Relaxed structures: Pd2AgGa

In Pd2AgGa, every Pd atom was replaced by Zn or Au. Each began in the structure of Pd2AgGa, and the atoms and the lattice relaxed within its symmetry.

Pd2AgGa (P4/mmm), relaxed in PBEsol (our DFT code):
{"group": "P4/mmm", "cell": {"a": 2.9, "c": 7.062}, "sites": [["Ag", "1c", 0.5, 0.5, 0], ["Ga", "1d", 0.5, 0.5, 0.5], ["Pd", "2g", 0, 0, 0.2793]]}

Pd2AgGa (P4/mmm), relaxed in LDA (GPAW):
{"group": "P4/mmm", "cell": {"a": 2.885, "c": 6.928}, "sites": [["Ag", "1c", 0.5, 0.5, 0], ["Ga", "1d", 0.5, 0.5, 0.5], ["Pd", "2g", 0, 0, 0.2783]]}

Pd2AgGa (P4/mmm), relaxed in SCAN+rVV10 (VASP):
{"group": "P4/mmm", "cell": {"a": 2.893, "c": 7.1}, "sites": [["Ag", "1c", 0.5, 0.5, 0], ["Ga", "1d", 0.5, 0.5, 0.5], ["Pd", "2g", 0, 0, 0.2807]]}

Zn2AgGa (P4/mmm), unstable to distortion according to a learned potential, relaxed in PBEsol (our DFT code):
{"group": "P4/mmm", "cell": {"a": 2.782, "c": 8.028}, "sites": [["Ag", "1c", 0.5, 0.5, 0], ["Ga", "1d", 0.5, 0.5, 0.5], ["Zn", "2g", 0, 0, 0.2474]]}

Zn2AgGa (P4/mmm), unstable to distortion according to a learned potential, relaxed in LDA (GPAW):
{"group": "P4/mmm", "cell": {"a": 2.75, "c": 7.896}, "sites": [["Ag", "1c", 0.5, 0.5, 0], ["Ga", "1d", 0.5, 0.5, 0.5], ["Zn", "2g", 0, 0, 0.2471]]}

Zn2AgGa (P4/mmm), unstable to distortion according to a learned potential, relaxed in SCAN+rVV10 (VASP):
{"group": "P4/mmm", "cell": {"a": 2.767, "c": 7.969}, "sites": [["Ag", "1c", 0.5, 0.5, 0], ["Ga", "1d", 0.5, 0.5, 0.5], ["Zn", "2g", 0, 0, 0.2522]]}

Au2AgGa (P4/mmm), unstable to distortion according to a learned potential, relaxed in PBEsol (our DFT code):
{"group": "P4/mmm", "cell": {"a": 3.455, "c": 5.648}, "sites": [["Ag", "1c", 0.5, 0.5, 0], ["Au", "2g", 0, 0, 0.2541], ["Ga", "1d", 0.5, 0.5, 0.5]]}

Au2AgGa (P4/mmm), unstable to distortion according to a learned potential, relaxed in LDA (GPAW):
{"group": "P4/mmm", "cell": {"a": 3.427, "c": 5.612}, "sites": [["Ag", "1c", 0.5, 0.5, 0], ["Au", "2g", 0, 0, 0.2538], ["Ga", "1d", 0.5, 0.5, 0.5]]}

Au2AgGa (P4/mmm), unstable to distortion according to a learned potential, relaxed in SCAN+rVV10 (VASP):
{"group": "P4/mmm", "cell": {"a": 3.457, "c": 5.602}, "sites": [["Ag", "1c", 0.5, 0.5, 0], ["Au", "2g", 0, 0, 0.2559], ["Ga", "1d", 0.5, 0.5, 0.5]]}

Au2AgGa (P4/mmm), held on the lattice of Pd2AgGa, relaxed in r2SCAN (our DFT code):
{"group": "P4/mmm", "cell": {"a": 2.927, "c": 7.095}, "sites": [["Ag", "1c", 0.5, 0.5, 0], ["Au", "2g", 0, 0, 0.2676], ["Ga", "1d", 0.5, 0.5, 0.5]]}

Au2AgGa (P4/mmm), held on the lattice of Pd2AgGa, relaxed in PBEsol (our DFT code):
{"group": "P4/mmm", "cell": {"a": 2.9, "c": 7.062}, "sites": [["Ag", "1c", 0.5, 0.5, 0], ["Au", "2g", 0, 0, 0.2663], ["Ga", "1d", 0.5, 0.5, 0.5]]}

Au2AgGa (P4/mmm), held on the lattice of Pd2AgGa, relaxed in LDA (GPAW):
{"group": "P4/mmm", "cell": {"a": 2.885, "c": 6.928}, "sites": [["Ag", "1c", 0.5, 0.5, 0], ["Au", "2g", 0, 0, 0.2654], ["Ga", "1d", 0.5, 0.5, 0.5]]}

Au2AgGa (P4/mmm), held on the lattice of Pd2AgGa, relaxed in SCAN+rVV10 (VASP):
{"group": "P4/mmm", "cell": {"a": 2.893, "c": 7.1}, "sites": [["Ag", "1c", 0.5, 0.5, 0], ["Au", "2g", 0, 0, 0.2696], ["Ga", "1d", 0.5, 0.5, 0.5]]}
